Relaxed structures: Cd4S3Te

Films of Cd4S3Te with (010) faces were cut to different thicknesses. Each has the bulk's composition, and bare surfaces. Indices refer to the conventional cell of the ordered crystal (Cm). On the hexagonal axes of the simpler crystal in which S and Te aren't told apart, (010) is of the type {11-20}. The in-plane lattice was held at the bulk's, and all atoms relaxed.

Cd4S3Te (Cm), relaxed in HSE06:
{"group": "Cm", "cell": {"a": 15.805, "b": 4.289, "c": 7.407, "beta": 117.83}, "sites": [["Cd", "2a", 0.001, 0.5, 0.186], ["Cd", "2a", 0.2489, 0, 0.5875], ["Cd", "2a", 0.2632, 0.5, 0.0917], ["Cd", "2a", 0.4854, 0.5, 0.6333], ["S", "2a", 0.0624, 0, 0.3981], ["S", "2a", 0.3038, 0.5, 0.4726], ["S", "2a", 0.3175, 0, 0.9834], ["Te", "2a", 0.0637, 0.5, 0.8934]]}

Cd4S3Te (Cm), relaxed in r2SCAN+rVV10:
{"group": "Cm", "cell": {"a": 15.69, "b": 4.269, "c": 7.338, "beta": 117.67}, "sites": [["Cd", "2a", 0.0027, 0.5, 0.1866], ["Cd", "2a", 0.2483, 0, 0.5898], ["Cd", "2a", 0.2644, 0.5, 0.0925], ["Cd", "2a", 0.483, 0.5, 0.6305], ["S", "2a", 0.0624, 0, 0.3978], ["S", "2a", 0.3018, 0.5, 0.4725], ["S", "2a", 0.319, 0, 0.9856], ["Te", "2a", 0.0644, 0.5, 0.8906]]}

The (010) surface of Cd4S3Te (Cm), 4.2 Å film, relaxed in HSE06:
16
Lattice="13.977 -0.0012 0 -0.014 7.4063 0 0 0 15.1221" pbc="T T F"
Te 0.978 1.248 5.755
S 4.602 6.183 6.427
S 7.973 1.201 6.643
S 11.367 6.187 6.553
Cd 3.438 0.883 6.957
Cd 13.785 6.486 7
Cd 10.324 0.879 7.325
Cd 6.824 6.553 7.438
Cd 13.82 2.85 7.685
Cd 3.329 4.583 7.797
Cd 6.803 2.784 8.122
Cd 10.419 4.585 8.165
S 0.977 4.905 8.479
S 4.385 2.484 8.569
S 11.597 2.48 8.695
Te 7.96 4.95 9.367

The (010) surface of Cd4S3Te (Cm), 4.2 Å film, relaxed in PBEsol:
16
Lattice="13.8371 -0.0004 0 -0.0135 7.3165 0 0 0 15.1221" pbc="T T F"
Te 0.971 1.218 5.761
S 4.557 6.119 6.404
S 11.254 6.125 6.526
S 7.896 1.174 6.616
Cd 3.4 0.885 6.988
Cd 13.649 6.396 7.03
Cd 10.222 0.882 7.345
Cd 6.751 6.466 7.452
Cd 13.677 2.807 7.67
Cd 3.296 4.54 7.777
Cd 6.737 2.738 8.092
Cd 10.312 4.543 8.134
S 0.971 4.832 8.506
S 4.342 2.466 8.596
S 11.482 2.461 8.718
Te 7.882 4.876 9.361

The (010) surface of Cd4S3Te (Cm), 4.2 Å film, relaxed in r2SCAN:
16
Lattice="13.9622 -0.0055 0 -0.0163 7.3861 0 0 0 15.1221" pbc="T T F"
Te 0.979 1.252 5.747
S 4.596 6.156 6.413
S 11.355 6.158 6.535
S 7.966 1.203 6.623
Cd 3.43 0.873 6.967
Cd 13.769 6.472 7.011
Cd 10.311 0.867 7.328
Cd 6.813 6.54 7.442
Cd 13.802 2.844 7.68
Cd 3.322 4.563 7.794
Cd 6.796 2.781 8.111
Cd 10.403 4.563 8.155
S 0.976 4.898 8.499
S 4.382 2.468 8.587
S 11.585 2.461 8.709
Te 7.952 4.942 9.375

The (010) surface of Cd4S3Te (Cm), 4.2 Å film, relaxed in r2SCAN+rVV10:
16
Lattice="13.8965 -0.0105 0 -0.0189 7.3391 0 0 0 15.1221" pbc="T T F"
Te 0.974 1.262 5.747
S 4.571 6.1 6.394
S 11.299 6.1 6.515
S 7.928 1.208 6.601
Cd 3.414 0.859 6.97
Cd 13.704 6.432 7.014
Cd 10.263 0.851 7.323
Cd 6.778 6.501 7.429
Cd 13.736 2.826 7.693
Cd 3.305 4.526 7.799
Cd 6.765 2.768 8.108
Cd 10.352 4.523 8.152
S 0.97 4.883 8.521
S 4.36 2.435 8.607
S 11.528 2.425 8.728
Te 7.912 4.926 9.376

The (010) surface of Cd4S3Te (Cm), 6.4 Å film, relaxed in HSE06:
24
Lattice="13.977 -0.0012 0 -0.014 7.4063 0 0 0 17.2442" pbc="T T F"
Te 0.856 1.584 6.093
S 7.93 1.266 6.423
S 11.45 6.023 6.47
S 4.326 6.106 6.457
Cd 6.71 6.564 6.778
Cd 10.288 0.737 6.918
Cd 3.389 0.934 6.881
Cd 13.819 6.555 6.878
Cd 7.078 2.243 8.622
S 11.409 2.315 8.622
S 4.466 2.443 8.622
Cd 0.055 2.596 8.622
Cd 10.815 4.824 8.622
Cd 3.618 4.941 8.622
Te 7.967 4.895 8.622
S 0.95 5.067 8.622
Cd 10.288 0.737 10.326
Cd 3.389 0.934 10.363
Cd 13.819 6.555 10.366
Cd 6.71 6.564 10.467
S 7.93 1.266 10.821
S 11.45 6.023 10.775
S 4.326 6.106 10.787
Te 0.856 1.584 11.152

The (010) surface of Cd4S3Te (Cm), 6.4 Å film, relaxed in PBEsol:
24
Lattice="13.8371 -0.0004 0 -0.0135 7.3165 0 0 0 17.2442" pbc="T T F"
Te 0.847 1.591 6.104
S 7.853 1.266 6.424
S 11.346 5.929 6.468
S 4.272 6.017 6.457
Cd 6.626 6.505 6.835
Cd 3.342 0.912 6.931
Cd 13.682 6.506 6.93
Cd 10.174 0.697 6.967
Cd 7.014 2.194 8.622
S 11.301 2.286 8.622
S 4.436 2.429 8.622
Cd 0.056 2.55 8.622
Te 7.903 4.825 8.622
Cd 10.728 4.775 8.622
Cd 3.583 4.894 8.622
S 0.952 4.995 8.622
Cd 10.174 0.697 10.277
Cd 3.342 0.912 10.313
Cd 13.682 6.506 10.314
Cd 6.626 6.505 10.409
S 7.853 1.266 10.821
S 11.346 5.929 10.776
S 4.272 6.017 10.787
Te 0.847 1.591 11.14

The (010) surface of Cd4S3Te (Cm), 6.4 Å film, relaxed in r2SCAN:
24
Lattice="13.9622 -0.0055 0 -0.0163 7.3861 0 0 0 17.2442" pbc="T T F"
Te 0.855 1.608 6.083
S 7.921 1.267 6.413
S 11.447 5.985 6.46
S 4.307 6.076 6.45
Cd 6.684 6.556 6.801
Cd 10.267 0.704 6.935
Cd 3.373 0.921 6.899
Cd 13.804 6.561 6.894
Cd 7.08 2.227 8.622
S 11.403 2.291 8.622
S 4.471 2.436 8.622
Cd 0.058 2.592 8.622
Cd 10.826 4.8 8.622
Cd 3.611 4.922 8.622
Te 7.971 4.881 8.622
S 0.954 5.062 8.622
Cd 10.267 0.704 10.309
Cd 3.373 0.921 10.345
Cd 13.804 6.561 10.35
Cd 6.684 6.556 10.443
S 7.921 1.267 10.831
S 11.447 5.985 10.784
S 4.307 6.076 10.794
Te 0.855 1.608 11.161

The (010) surface of Cd4S3Te (Cm), 6.4 Å film, relaxed in r2SCAN+rVV10:
24
Lattice="13.8965 -0.0105 0 -0.0189 7.3391 0 0 0 17.2442" pbc="T T F"
Te 0.849 1.627 6.082
S 7.881 1.269 6.407
S 4.274 6.019 6.445
S 11.395 5.923 6.453
Cd 6.642 6.515 6.807
Cd 10.214 0.68 6.938
Cd 3.351 0.909 6.905
Cd 13.739 6.532 6.897
Cd 7.056 2.207 8.622
S 11.352 2.255 8.622
S 4.456 2.413 8.622
Cd 0.062 2.581 8.622
Cd 10.791 4.759 8.622
Cd 3.593 4.884 8.622
Te 7.941 4.856 8.622
S 0.95 5.044 8.622
Cd 10.214 0.68 10.307
Cd 3.351 0.909 10.339
Cd 13.739 6.532 10.347
Cd 6.642 6.515 10.438
S 7.881 1.269 10.837
S 11.395 5.923 10.791
S 4.274 6.019 10.799
Te 0.849 1.627 11.162

The (010) surface of Cd4S3Te (Cm), 8.5 Å film, relaxed in HSE06:
32
Lattice="13.977 -0.0012 0 -0.014 7.4063 0 0 0 19.3663" pbc="T T F"
Te 0.87 1.455 5.881
S 7.915 1.265 6.437
S 4.312 6.131 6.457
S 11.441 6.111 6.512
Cd 6.668 6.599 6.904
Cd 3.331 0.935 6.968
Cd 13.826 6.553 6.989
Cd 10.247 0.779 7.066
Cd 13.948 2.596 8.273
Cd 7.03 2.303 8.547
Cd 3.589 4.895 8.527
S 4.45 2.436 8.642
Cd 10.718 4.87 8.555
S 0.943 4.96 8.607
S 11.388 2.4 8.656
Te 7.906 4.954 8.763
Te 0.925 1.251 10.604
S 4.392 6.104 10.71
S 11.432 6.139 10.724
Cd 3.736 1.168 10.811
Cd 10.584 1.191 10.839
S 7.938 1.257 10.759
Cd 0.034 6.007 10.82
Cd 6.952 6.3 11.093
Cd 3.252 4.483 12.301
Cd 6.845 2.85 12.377
Cd 10.312 4.637 12.398
Cd 13.663 2.895 12.462
S 4.46 2.408 12.855
S 11.307 2.427 12.909
S 0.919 4.969 12.929
Te 7.851 5.157 13.485

The (010) surface of Cd4S3Te (Cm), 8.5 Å film, relaxed in PBEsol:
32
Lattice="13.8371 -0.0004 0 -0.0135 7.3165 0 0 0 19.3663" pbc="T T F"
Te 0.862 1.448 5.896
S 7.837 1.259 6.444
S 4.255 6.043 6.476
S 11.341 6.026 6.529
Cd 3.277 0.912 7.029
Cd 6.579 6.543 6.974
Cd 10.132 0.744 7.123
Cd 13.693 6.505 7.065
Cd 13.808 2.555 8.277
Cd 6.967 2.26 8.554
Cd 3.556 4.843 8.551
Cd 10.619 4.822 8.573
S 0.945 4.89 8.63
S 4.416 2.414 8.655
S 11.277 2.375 8.664
Te 7.833 4.89 8.783
Te 0.921 1.232 10.584
S 7.87 1.232 10.737
S 4.352 6.033 10.702
S 11.328 6.072 10.712
Cd 3.707 1.164 10.794
Cd 10.481 1.184 10.815
Cd 0.041 5.919 10.812
Cd 6.883 6.214 11.089
Cd 3.206 4.402 12.243
Cd 6.781 2.847 12.301
Cd 10.189 4.57 12.337
Cd 13.504 2.885 12.393
S 4.429 2.368 12.837
S 11.18 2.385 12.89
S 0.912 4.917 12.923
Te 7.773 5.106 13.47

The (010) surface of Cd4S3Te (Cm), 8.5 Å film, relaxed in r2SCAN:
32
Lattice="13.9622 -0.0055 0 -0.0163 7.3861 0 0 0 19.3663" pbc="T T F"
Te 0.867 1.468 5.866
S 7.906 1.265 6.423
S 4.291 6.102 6.454
S 11.44 6.078 6.507
Cd 6.637 6.598 6.933
Cd 3.307 0.921 6.99
Cd 13.816 6.557 7.017
Cd 10.225 0.748 7.084
Cd 13.93 2.584 8.265
Cd 7.033 2.291 8.542
Cd 3.584 4.875 8.534
S 4.455 2.426 8.642
S 0.946 4.947 8.615
Cd 10.719 4.853 8.559
S 11.376 2.383 8.656
Te 7.904 4.944 8.768
Te 0.931 1.254 10.598
S 4.387 6.079 10.71
S 11.428 6.116 10.724
Cd 3.746 1.163 10.807
Cd 10.573 1.18 10.832
S 7.936 1.252 10.752
Cd 0.043 5.987 10.824
Cd 6.941 6.28 11.101
Cd 6.843 2.867 12.35
Cd 3.235 4.444 12.282
Cd 13.626 2.902 12.434
Cd 10.28 4.612 12.376
S 4.467 2.388 12.86
S 11.28 2.406 12.912
S 0.917 4.961 12.943
Te 7.84 5.158 13.501

The (010) surface of Cd4S3Te (Cm), 8.5 Å film, relaxed in r2SCAN+rVV10:
32
Lattice="13.8965 -0.0105 0 -0.0189 7.3391 0 0 0 19.3663" pbc="T T F"
Te 0.861 1.479 5.865
S 7.866 1.266 6.415
S 4.258 6.047 6.452
S 11.39 6.02 6.501
Cd 6.592 6.56 6.945
Cd 3.281 0.908 7.006
Cd 13.751 6.526 7.034
Cd 10.17 0.725 7.092
Cd 13.863 2.567 8.265
Cd 7.007 2.275 8.54
Cd 3.567 4.837 8.539
Cd 10.675 4.814 8.56
S 0.944 4.923 8.625
S 4.44 2.402 8.65
S 11.322 2.353 8.661
Te 7.87 4.921 8.777
Te 0.931 1.257 10.589
S 7.902 1.248 10.742
S 4.364 6.028 10.705
S 11.379 6.067 10.716
Cd 3.736 1.15 10.806
Cd 10.525 1.162 10.827
Cd 0.05 5.95 10.826
Cd 6.905 6.242 11.101
Cd 6.812 2.862 12.333
Cd 3.212 4.399 12.274
Cd 13.55 2.885 12.421
Cd 10.22 4.572 12.36
S 4.451 2.356 12.865
S 11.215 2.373 12.914
S 0.909 4.94 12.951
Te 7.8 5.143 13.501

The (010) surface of Cd4S3Te (Cm), 10.6 Å film, relaxed in HSE06:
40
Lattice="13.977 -0.0012 0 -0.014 7.4063 0 0 0 21.4884" pbc="T T F"
Te 0.841 1.511 5.943
S 7.892 1.286 6.415
S 4.24 6.144 6.479
S 11.439 6.089 6.522
Cd 6.614 6.625 6.752
Cd 10.216 0.749 7.022
Cd 3.306 0.964 6.988
Cd 13.811 6.575 6.975
Cd 13.93 2.601 8.368
Te 7.915 4.907 8.488
Cd 7.038 2.264 8.591
S 11.362 2.384 8.624
S 4.454 2.469 8.645
Cd 3.572 4.926 8.595
Cd 10.729 4.872 8.605
S 0.936 4.979 8.594
Cd 3.686 1.225 10.744
S 7.948 1.178 10.744
Cd 10.588 1.159 10.744
Te 0.877 1.331 10.744
Cd 0.045 6.037 10.744
S 11.453 6.11 10.744
S 4.358 6.152 10.744
Cd 6.931 6.22 10.744
S 4.454 2.469 12.844
Cd 7.038 2.264 12.898
S 11.362 2.384 12.865
Cd 3.572 4.926 12.893
Cd 10.729 4.872 12.883
S 0.936 4.979 12.894
Te 7.915 4.907 13
Cd 13.93 2.601 13.121
Cd 10.216 0.749 14.466
Cd 3.306 0.964 14.5
Cd 13.811 6.575 14.513
Cd 6.614 6.625 14.736
S 4.24 6.144 15.01
S 11.439 6.089 14.966
S 7.892 1.286 15.073
Te 0.841 1.511 15.546

The (010) surface of Cd4S3Te (Cm), 10.6 Å film, relaxed in PBEsol:
40
Lattice="13.8371 -0.0004 0 -0.0135 7.3165 0 0 0 21.4884" pbc="T T F"
Te 0.831 1.51 5.975
S 7.815 1.289 6.441
S 11.338 5.997 6.549
S 4.175 6.059 6.506
Cd 6.517 6.579 6.831
Cd 10.098 0.704 7.094
Cd 3.252 0.945 7.068
Cd 13.676 6.526 7.059
Cd 13.785 2.562 8.388
Te 7.843 4.847 8.502
Cd 6.976 2.225 8.619
S 11.247 2.353 8.645
Cd 10.63 4.816 8.631
S 0.938 4.909 8.621
Cd 3.539 4.872 8.625
S 4.423 2.45 8.672
Cd 10.487 1.141 10.744
Cd 3.653 1.213 10.744
S 7.883 1.158 10.744
Te 0.87 1.321 10.744
Cd 0.055 5.96 10.744
S 11.348 6.034 10.744
S 4.322 6.079 10.744
Cd 6.869 6.134 10.744
S 4.423 2.45 12.816
S 11.247 2.353 12.843
Cd 6.976 2.225 12.87
Cd 10.63 4.816 12.857
S 0.938 4.909 12.868
Cd 3.539 4.872 12.864
Te 7.843 4.847 12.987
Cd 13.785 2.562 13.1
Cd 10.098 0.704 14.394
Cd 3.252 0.945 14.421
Cd 13.676 6.526 14.43
Cd 6.517 6.579 14.658
S 11.338 5.997 14.939
S 7.815 1.289 15.047
S 4.175 6.059 14.983
Te 0.831 1.51 15.514

The (010) surface of Cd4S3Te (Cm), 10.6 Å film, relaxed in r2SCAN:
40
Lattice="13.9622 -0.0055 0 -0.0163 7.3861 0 0 0 21.4884" pbc="T T F"
Te 0.837 1.531 5.931
S 7.883 1.29 6.406
S 4.211 6.118 6.476
S 11.44 6.051 6.517
Cd 6.575 6.63 6.776
Cd 10.191 0.709 7.041
Cd 3.281 0.955 7.015
Cd 13.8 6.58 6.999
Cd 13.91 2.592 8.364
Te 7.913 4.899 8.479
Cd 7.043 2.253 8.594
S 11.347 2.362 8.623
S 4.461 2.462 8.647
Cd 10.729 4.848 8.609
Cd 3.567 4.906 8.603
S 0.939 4.968 8.597
Cd 10.578 1.145 10.744
Cd 3.69 1.221 10.744
S 7.948 1.17 10.744
Te 0.88 1.339 10.744
Cd 0.052 6.022 10.744
S 4.355 6.131 10.744
S 11.447 6.084 10.744
Cd 6.927 6.191 10.744
S 4.461 2.462 12.841
Cd 7.043 2.253 12.894
S 11.347 2.362 12.865
Cd 10.729 4.848 12.88
Cd 3.567 4.906 12.885
S 0.939 4.968 12.892
Te 7.913 4.899 13.01
Cd 13.91 2.592 13.124
Cd 10.191 0.709 14.447
Cd 3.281 0.955 14.473
Cd 13.8 6.58 14.489
Cd 6.575 6.63 14.712
S 4.211 6.118 15.012
S 11.44 6.051 14.971
S 7.883 1.29 15.082
Te 0.837 1.531 15.558

The (010) surface of Cd4S3Te (Cm), 10.6 Å film, relaxed in r2SCAN+rVV10:
40
Lattice="13.8965 -0.0105 0 -0.0189 7.3391 0 0 0 21.4884" pbc="T T F"
Te 0.829 1.547 5.936
S 7.841 1.291 6.407
S 11.389 5.989 6.518
S 4.173 6.063 6.479
Cd 6.527 6.594 6.79
Cd 3.254 0.943 7.035
Cd 13.735 6.552 7.015
Cd 10.134 0.681 7.052
Cd 13.841 2.576 8.372
Te 7.879 4.875 8.483
Cd 7.019 2.235 8.602
S 11.292 2.329 8.628
Cd 10.686 4.807 8.617
S 0.937 4.945 8.604
Cd 3.55 4.868 8.613
S 4.447 2.441 8.655
Cd 10.531 1.126 10.744
Cd 3.677 1.212 10.744
S 7.917 1.162 10.744
Te 0.879 1.344 10.744
Cd 0.057 5.99 10.744
S 11.397 6.033 10.744
S 4.333 6.086 10.744
Cd 6.892 6.147 10.744
S 4.447 2.441 12.834
Cd 7.019 2.235 12.886
S 11.292 2.329 12.86
Cd 10.686 4.807 12.871
S 0.937 4.945 12.884
Cd 3.55 4.868 12.876
Te 7.879 4.875 13.005
Cd 13.841 2.576 13.117
Cd 10.134 0.681 14.436
Cd 3.254 0.943 14.453
Cd 13.735 6.552 14.473
Cd 6.527 6.594 14.698
S 11.389 5.989 14.97
S 4.173 6.063 15.01
S 7.841 1.291 15.082
Te 0.829 1.547 15.552
